Tetragonal Ti3Nb2Al11 from first principles

Ti3Nb2Al11 was modelled from Ti3Ta2Al11 (P4mm; itself made from Ti5Al11 by substitution) by replacing Ta by Nb.

Method
The geometry is from PBEsol (VASP, 450 eV cutoff) under symmetry constraints. Single-point runs followed with r2SCAN (VASP). Values from the machine-learned potential PET-MAD-S 1.6 follow a separate relaxation.

Computing times, on virtual CPUs of a shared server
Method | k-points | One run
PBEsol (VASP) | 8×8×2 | 5.4 min on 1 CPU
r2SCAN (VASP) | 8×8×2 | 4.4 min on 4 CPUs
PET-MAD-S 1.6 | n/a | under 1 s on 1 CPU
One run is the wall time to compute the 16-atom cell from scratch, at fixed geometry with those k-points, plus any analysis of its bands, orbitals and charges, which differs between methods.

The density of states is a broadened average over interpolated bands, and can be 20% or more from the value at the Fermi level itself. The k-mesh alone can make changes of about 3% in the density of states, so its trend here is hardly resolved.

Structure
{"space_group": "P4mm (No. 99)", "abc_angstrom": [3.883, 3.883, 16.587], "angles": [90, 90, 90], "sites": [["Al", "2c", 0, 0.5, 0.0023], ["Al", "2c", 0, 0.5, 0.4989], ["Al", "2c", 0, 0.5, 0.2519], ["Al", "2c", 0, 0.5, 0.7465], ["Al", "1a", 0, 0, 0.6222], ["Al", "1a", 0, 0, 0.3749], ["Al", "1b", 0.5, 0.5, 0.8755], ["Ti", "1b", 0.5, 0.5, 0.3788], ["Ti", "1b", 0.5, 0.5, 0.6179], ["Ti", "1b", 0.5, 0.5, 0.1305], ["Nb", "1a", 0, 0, 0.8766], ["Nb", "1a", 0, 0, 0.1243]]}

Stability
At 0 K, PET-MAD-S 1.6 finds no imaginary vibration in a supercell of 64 atoms.

Properties
Property | PBEsol | PET-MAD-S 1.6 | r2SCAN
Formation energy (eV/atom) | −0.402 | −0.424 | n/a
Volume per atom (Å³) | 15.63 | 15.85 | n/a
Bulk modulus (GPa) | n/a | 108 | n/a
Density of states within 0.4 eV of E_F (states/eV per atom) | 0.40 | n/a | 0.36

It has no band gap in PBEsol, and the states at the Fermi level are mainly Ti d and Nb d.